Monoclinic Sn3GeS8 from first principles

Sn3GeS8 was built from GeS2 (I-42d) by replacing 75% of the Ge by Sn in an ordered pattern.

Structure relaxed by r2SCAN in our DFT code. Also run on that structure: the hybrid HSE06 (VASP). Relaxed separately: PBEsol (our DFT code).

Computing times, on virtual CPUs of a shared AMD EPYC server
Method | k-points | One run
r2SCAN (our DFT code) | 5×5×4 | 2.7 min on 1 CPU
PBEsol (our DFT code) | 5×5×4 | 89 s on 1 CPU
r2SCAN (our DFT code, second run) | 5×5×4 | 78 s on 1 CPU
HSE06 (VASP) | 3×3×2 | not given
One run is the wall time to compute the 12-atom cell from scratch, at fixed geometry with those k-points, plus any analysis of its bands, orbitals and charges, which differs between methods.

The formation energy's elemental references include the S8 molecule.

The crystal is monoclinic (C2). Its primitive cell in fractional coordinates:
a, b, c = 6.349, 6.349, 8.352 Å; α, β, γ = 89.99°, 90.01°, 81.96°
S 0.6294 0.6248 0.727
S 0.1166 0.1211 0.2508
S 0.1158 0.6183 0.9953
S 0.6155 0.1574 0.5035
S 0.1211 0.1166 0.7492
S 0.6248 0.6294 0.273
S 0.1574 0.6155 0.4965
S 0.6183 0.1158 0.0047
Sn 0.0066 0.4939 0.7399
Sn 0.4939 0.0066 0.2601
Sn 0.9952 0.9952 0
Ge 0.5056 0.5056 0.5

Sn has 4 S at 2.41 to 2.43 Å; Ge has 4 S at 2.22 to 2.23 Å.

Property | r2SCAN | HSE06 | PBEsol
Band gap (eV) | 2.45 | 3.14 | 1.86
Formation energy (eV/atom) | −0.433 | n/a | −0.331
Volume per atom (Å³) | 27.78 | n/a | 26.73
Mean static permittivity | 8.4 | n/a | 9.8
Bulk modulus (GPa) | n/a | n/a | 14
Harmonic-mean electron mass (m_e) | 0.401 | n/a | 0.318

In r2SCAN the gap is direct in this ordered cell; the valence edge is mainly S p; the conduction edge is mainly S p and Sn s. Local-orbital LDA in the program CP2K disagrees on the volume per atom, giving 24.30 Å³.

At 0 K, r2SCAN finds no imaginary vibration at the zone centre.